Relaxed structures: HfZrS4

The Zr and Hf atoms of HfZrS4 were arranged in different patterns on the sites that they share. All patterns used one cell of 24 atoms with 8 of these sites, and the atoms and the lattice relaxed.

HfZrS4 (P-1), C2/m order with 33% unlike pairs, relaxed in r2SCAN+D3(BJ) (VASP):
{"group": "P-1", "cell": {"a": 3.647, "b": 6.892, "c": 11.277, "alpha": 84.33, "beta": 80.7, "gamma": 74.67}, "sites": [["Hf", "2i", 0.2505, 0.6234, 0.8757], ["S", "2i", 0.1271, 0.4788, 0.2671], ["S", "2i", 0.1274, 0.973, 0.7723], ["S", "2i", 0.3718, 0.2752, 0.9811], ["S", "2i", 0.3737, 0.773, 0.4795], ["Zr", "2i", 0.2495, 0.1266, 0.3743]]}

HfZrS4 (started in P-1), C2/m order with 33% unlike pairs, relaxed in rev-vdW-DF2 (VASP) (doubtful: it relaxed to a cell whose proportions differ from the given one's by over 8%):
{"group": "C2/m", "cell": {"a": 13.228, "b": 3.637, "c": 12.581, "beta": 118.4}, "sites": [["Hf", "4i", 0.2497, 0.5, 0.8756], ["S", "4i", 0.1241, 0.5, 0.4785], ["S", "4i", 0.1248, 0, 0.7314], ["S", "4i", 0.1249, 0, 0.2269], ["S", "4i", 0.1256, 0.5, 0.9798], ["Zr", "4i", 0.2497, 0, 0.6256]]}

HfZrS4 (P-1), relaxed in r2SCAN+D3(BJ) (VASP):
{"group": "P-1", "cell": {"a": 6.891, "b": 7.296, "c": 11.273, "alpha": 99.31, "beta": 90.73, "gamma": 105.34}, "sites": [["Hf", "2i", 0.1251, 0.687, 0.625], ["Hf", "2i", 0.3752, 0.5625, 0.875], ["S", "2i", 0.0224, 0.9454, 0.7687], ["S", "2i", 0.0258, 0.4514, 0.7708], ["S", "2i", 0.2243, 0.4285, 0.4793], ["S", "2i", 0.2276, 0.9245, 0.4813], ["S", "2i", 0.2729, 0.8207, 0.0192], ["S", "2i", 0.2753, 0.3262, 0.0203], ["S", "2i", 0.4748, 0.7985, 0.7297], ["S", "2i", 0.477, 0.3046, 0.7308], ["Zr", "2i", 0.1248, 0.188, 0.6251], ["Zr", "2i", 0.3748, 0.0624, 0.875]]}

HfZrS4 (P-1), relaxed in rev-vdW-DF2 (VASP) (doubtful: it relaxed to a cell whose proportions differ from the given one's by over 8%):
{"group": "P-1", "cell": {"a": 6.856, "b": 7.275, "c": 11.229, "alpha": 99.32, "beta": 90.59, "gamma": 105.38}, "sites": [["Hf", "2i", 0.125, 0.6871, 0.6249], ["Hf", "2i", 0.3751, 0.5625, 0.875], ["S", "2i", 0.019, 0.9452, 0.7701], ["S", "2i", 0.0218, 0.4504, 0.7718], ["S", "2i", 0.2282, 0.4288, 0.4782], ["S", "2i", 0.231, 0.9254, 0.4799], ["S", "2i", 0.2694, 0.8205, 0.0205], ["S", "2i", 0.2714, 0.3252, 0.0214], ["S", "2i", 0.4786, 0.7995, 0.7286], ["S", "2i", 0.4806, 0.3047, 0.7295], ["Zr", "2i", 0.1249, 0.1878, 0.6251], ["Zr", "2i", 0.3749, 0.0625, 0.8751]]}

HfZrS4 (C2/m), C2/m order with 67% unlike pairs, relaxed in r2SCAN+D3(BJ) (VASP):
{"group": "C2/m", "cell": {"a": 13.289, "b": 3.647, "c": 6.312, "beta": 118.35}, "sites": [["Hf", "2a", 0, 0, 0], ["S", "4i", 0.1225, 0.5, 0.9591], ["S", "4i", 0.1231, 0, 0.4532], ["Zr", "2d", 0, 0.5, 0.5]]}

HfZrS4 (C2/m), C2/m order with 67% unlike pairs, relaxed in rev-vdW-DF2 (VASP) (doubtful: it relaxed to a cell whose proportions differ from the given one's by over 8%):
{"group": "C2/m", "cell": {"a": 13.217, "b": 3.637, "c": 6.292, "beta": 118.41}, "sites": [["Hf", "2a", 0, 0, 0], ["S", "4i", 0.125, 0.5, 0.9611], ["S", "4i", 0.1255, 0, 0.4561], ["Zr", "2d", 0, 0.5, 0.5]]}

HfZrS4 (P1), relaxed in r2SCAN+D3(BJ) (VASP):
24
Lattice="-6.6444 1.8237 0.0988 0.0006 7.2948 -0.0007 -0.8137 -1.8245 -11.096" pbc="T T T"
S -2.64 0.017 -10.819
S -2.637 3.628 -10.825
Hf -4.873 0.001 -9.629
Hf -4.871 3.645 -9.629
S -7.109 3.646 -8.449
S -7.112 7.295 -8.445
S -4.079 1.824 -8.051
S -4.075 5.469 -8.056
Zr -6.331 1.825 -6.831
Zr -6.328 5.469 -6.83
S -1.945 0.018 -5.714
S -1.942 3.629 -5.72
S -5.554 3.648 -5.207
S -5.536 7.294 -5.225
Hf -1.153 1.825 -4.122
Zr -1.153 5.469 -4.123
S -3.39 1.842 -2.928
S -3.408 5.453 -2.911
S -0.356 0.018 -2.534
S -0.373 3.629 -2.517
Hf -2.61 3.645 -1.324
Zr -2.61 7.297 -1.325
S -4.842 3.646 -0.12
S -4.859 7.296 -0.103

HfZrS4 (P1), relaxed in rev-vdW-DF2 (VASP) (doubtful: it relaxed to a cell whose proportions differ from the given one's by over 8%):
24
Lattice="-6.6094 1.8186 0.106 0.0006 7.2744 -0.0006 -0.7967 -1.8195 -11.0525" pbc="T T T"
S -2.586 0.014 -10.763
S -2.584 3.621 -10.767
Hf -4.837 0 -9.586
Hf -4.836 3.635 -9.585
S -7.09 3.636 -8.418
S -7.092 7.275 -8.414
S -4.025 1.819 -7.999
S -4.022 5.454 -8.003
Zr -6.291 1.819 -6.797
Zr -6.289 5.454 -6.795
S -1.952 0.015 -5.704
S -1.949 3.622 -5.709
S -5.493 3.637 -5.171
S -5.477 7.273 -5.186
Hf -1.14 1.82 -4.106
Zr -1.14 5.454 -4.106
S -3.394 1.834 -2.925
S -3.409 5.44 -2.911
S -0.326 0.015 -2.51
S -0.341 3.622 -2.496
Hf -2.594 3.636 -1.316
Zr -2.593 7.275 -1.317
S -4.843 3.636 -0.128
S -4.857 7.275 -0.114
